Relaxed structures: MnIr3

In MnIr3, one Mn atom in 8 was replaced by Mg or Fe. All runs used one cell of 32 atoms, in which the atoms and the lattice relaxed.

MnIr3 (I4/mmm), spin-polarized, relaxed in r2SCAN+rVV10:
{"group": "I4/mmm", "cell": {"a": 3.803, "c": 7.637}, "sites": [["Ir", "2b", 0, 0, 0.5], ["Ir", "4d", 0, 0.5, 0.25], ["Mn", "2a", 0, 0, 0]]}

Mg substituting for Mn in MnIr3 (I4/mmm), 1 in 8, spin-polarized, relaxed in r2SCAN:
{"group": "I4/mmm", "cell": {"a": 7.645, "c": 15.339}, "sites": [["Ir", "4d", 0, 0.5, 0.25], ["Ir", "4e", 0, 0, 0.2497], ["Ir", "8h", 0.2471, 0.2471, 0.5], ["Ir", "16n", 0, 0.2502, 0.3748], ["Ir", "16n", 0, 0.2517, 0.1263], ["Mg", "2a", 0, 0, 0], ["Mn", "2b", 0, 0, 0.5], ["Mn", "4c", 0, 0.5, 0], ["Mn", "8f", 0.25, 0.25, 0.25]]}

Mg substituting for Mn in MnIr3 (I4/mmm), 1 in 8, spin-polarized, relaxed in PBEsol:
{"group": "I4/mmm", "cell": {"a": 7.565, "c": 15.147}, "sites": [["Ir", "4d", 0, 0.5, 0.25], ["Ir", "4e", 0, 0, 0.2492], ["Ir", "8h", 0.2445, 0.2445, 0.5], ["Ir", "16n", 0, 0.2502, 0.3741], ["Ir", "16n", 0, 0.2527, 0.1272], ["Mg", "2a", 0, 0, 0], ["Mn", "2b", 0, 0, 0.5], ["Mn", "4c", 0, 0.5, 0], ["Mn", "8f", 0.25, 0.25, 0.25]]}

Mg substituting for Mn in MnIr3 (I4/mmm), 1 in 8, spin-polarized, relaxed in r2SCAN+rVV10:
{"group": "I4/mmm", "cell": {"a": 7.62, "c": 15.287}, "sites": [["Ir", "4d", 0, 0.5, 0.25], ["Ir", "4e", 0, 0, 0.2497], ["Ir", "8h", 0.247, 0.247, 0.5], ["Ir", "16n", 0, 0.2502, 0.3748], ["Ir", "16n", 0, 0.2518, 0.1263], ["Mg", "2a", 0, 0, 0], ["Mn", "2b", 0, 0, 0.5], ["Mn", "4c", 0, 0.5, 0], ["Mn", "8f", 0.25, 0.25, 0.25]]}

Fe substituting for Mn in MnIr3 (I4/mmm), 1 in 8, spin-polarized, relaxed in r2SCAN:
{"group": "I4/mmm", "cell": {"a": 7.632, "c": 15.301}, "sites": [["Fe", "2a", 0, 0, 0], ["Ir", "4d", 0, 0.5, 0.25], ["Ir", "4e", 0, 0, 0.2497], ["Ir", "8h", 0.2498, 0.2498, 0], ["Ir", "16n", 0, 0.2499, 0.124], ["Ir", "16n", 0, 0.2501, 0.3749], ["Mn", "2b", 0, 0, 0.5], ["Mn", "4c", 0, 0.5, 0], ["Mn", "8f", 0.25, 0.25, 0.25]]}

Fe substituting for Mn in MnIr3 (I4/mmm), 1 in 8, spin-polarized, relaxed in PBEsol:
{"group": "I4/mmm", "cell": {"a": 7.548, "c": 15.092}, "sites": [["Fe", "2a", 0, 0, 0], ["Ir", "4d", 0, 0.5, 0.25], ["Ir", "4e", 0, 0, 0.2497], ["Ir", "8h", 0.2498, 0.2498, 0.5], ["Ir", "16n", 0, 0.2498, 0.3748], ["Ir", "16n", 0, 0.2503, 0.1249], ["Mn", "2b", 0, 0, 0.5], ["Mn", "4c", 0, 0.5, 0], ["Mn", "8f", 0.25, 0.25, 0.25]]}

Fe substituting for Mn in MnIr3 (I4/mmm), 1 in 8, spin-polarized, relaxed in r2SCAN+rVV10:
{"group": "I4/mmm", "cell": {"a": 7.607, "c": 15.248}, "sites": [["Fe", "2a", 0, 0, 0], ["Ir", "4d", 0, 0.5, 0.25], ["Ir", "4e", 0, 0, 0.2497], ["Ir", "8h", 0.2499, 0.2499, 0], ["Ir", "16n", 0, 0.2499, 0.1241], ["Ir", "16n", 0, 0.25, 0.3749], ["Mn", "2b", 0, 0, 0.5], ["Mn", "4c", 0, 0.5, 0], ["Mn", "8f", 0.25, 0.25, 0.25]]}
